Relaxed structures: YCu4As2

Films of YCu4As2 were cut with (001) or (100) faces. Each has the bulk's composition, and bare surfaces. Indices refer to the conventional cell of the ordered crystal (P42/mnm). The in-plane lattice was held at the bulk's, and all atoms relaxed.

YCu4As2 (P42/mnm), relaxed in PBEsol (GPAW):
{"group": "P4_2/mnm", "cell": {"a": 7.335, "c": 3.904}, "sites": [["As", "4f", 0.2119, 0.7881, 0.5], ["Cu", "8i", 0.088, 0.3449, 0.5], ["Y", "2a", 0, 0, 0]]}

The (001) surface of YCu4As2 (P42/mnm), 9.7 Å film, relaxed in r2SCAN (VASP):
35
Lattice="7.3909 0 0 0 7.3909 0 0 0 20.7916" pbc="T T F"
As 2.026 2.026 6.282
As 5.365 5.365 6.282
Y 0 0 6.602
Cu 4.213 1.174 6.739
Cu 6.217 3.178 6.739
Cu 1.174 4.213 6.739
Cu 3.178 6.217 6.739
Y 3.695 3.695 8.32
Cu 2.483 0.682 8.463
As 5.835 1.556 8.455
Cu 0.682 2.483 8.463
Cu 6.709 4.908 8.463
As 1.556 5.835 8.455
Cu 4.908 6.709 8.463
Y 0 0 10.396
Cu 4.337 1.109 10.396
As 2.177 2.177 10.396
Cu 6.282 3.054 10.396
Cu 1.109 4.337 10.396
As 5.214 5.214 10.396
Cu 3.054 6.282 10.396
Cu 2.483 0.682 12.328
As 5.835 1.556 12.337
Cu 0.682 2.483 12.328
Cu 6.709 4.908 12.328
As 1.556 5.835 12.337
Cu 4.908 6.709 12.328
Y 3.695 3.695 12.472
Cu 4.213 1.174 14.053
Cu 6.217 3.178 14.053
Cu 1.174 4.213 14.053
Cu 3.178 6.217 14.053
Y 0 0 14.189
As 2.026 2.026 14.51
As 5.365 5.365 14.51

The (001) surface of YCu4As2 (P42/mnm), 9.7 Å film, relaxed in PBEsol (GPAW):
35
Lattice="7.3346 0 0 0 7.3346 0 0 0 20.7916" pbc="T T F"
As 2.014 2.014 6.298
As 5.321 5.321 6.298
Y 0 0 6.616
Cu 4.223 1.161 6.707
Cu 6.174 3.112 6.707
Cu 1.161 4.223 6.707
Cu 3.112 6.174 6.707
Y 3.667 3.667 8.332
Cu 2.484 0.692 8.453
As 5.789 1.546 8.472
Cu 0.692 2.484 8.453
Cu 6.643 4.85 8.453
As 1.546 5.789 8.472
Cu 4.85 6.643 8.453
Y 0 0 10.396
Cu 4.318 1.102 10.396
As 2.15 2.15 10.396
Cu 6.233 3.017 10.396
Cu 1.102 4.318 10.396
As 5.185 5.185 10.396
Cu 3.017 6.233 10.396
Cu 2.484 0.692 12.339
As 5.789 1.546 12.319
Cu 0.692 2.484 12.339
Cu 6.643 4.85 12.339
As 1.546 5.789 12.319
Cu 4.85 6.643 12.339
Y 3.667 3.667 12.459
Cu 4.223 1.161 14.085
Cu 6.174 3.112 14.085
Cu 1.161 4.223 14.085
Cu 3.112 6.174 14.085
Y 0 0 14.176
As 2.014 2.014 14.494
As 5.321 5.321 14.494

The (100) surface of YCu4As2 (P42/mnm), 11.0 Å film, relaxed in r2SCAN (VASP):
21
Lattice="7.3909 0 0 0 3.9215 0 0 0 23.4421" pbc="T T F"
As 5.39 0 6.487
Cu 6.651 1.961 7.008
Cu 0.682 0 7.488
Y 3.766 1.961 7.962
Cu 6.018 0 8.804
Cu 0.689 1.961 9.074
As 2.15 0 9.474
As 5.821 1.961 10.208
Cu 4.301 0 10.66
Cu 2.542 1.961 11.005
Y 0 0 11.721
Cu 4.849 1.961 12.437
Cu 3.09 0 12.782
As 1.569 1.961 13.234
As 5.241 0 13.969
Cu 6.702 1.961 14.368
Cu 1.373 0 14.638
Y 3.625 1.961 15.48
Cu 6.708 0 15.954
Cu 0.74 1.961 16.434
As 2.001 0 16.955

The (100) surface of YCu4As2 (P42/mnm), 11.0 Å film, relaxed in PBEsol (GPAW):
21
Lattice="7.3346 0 0 0 3.9039 0 0 0 23.4421" pbc="T T F"
As 5.358 0 6.505
Cu 6.609 1.952 7.051
Cu 0.719 0 7.499
Y 3.747 1.952 8.012
Cu 5.997 0 8.818
Cu 0.681 1.952 9.129
As 2.137 0 9.489
As 5.776 1.952 10.217
Cu 4.281 0 10.663
Cu 2.527 1.952 11.007
Y 0 0 11.721
Cu 4.808 1.952 12.435
Cu 3.054 0 12.779
As 1.559 1.952 13.225
As 5.197 0 13.953
Cu 6.654 1.952 14.313
Cu 1.338 0 14.624
Y 3.587 1.952 15.43
Cu 6.616 0 15.943
Cu 0.726 1.952 16.392
As 1.977 0 16.937
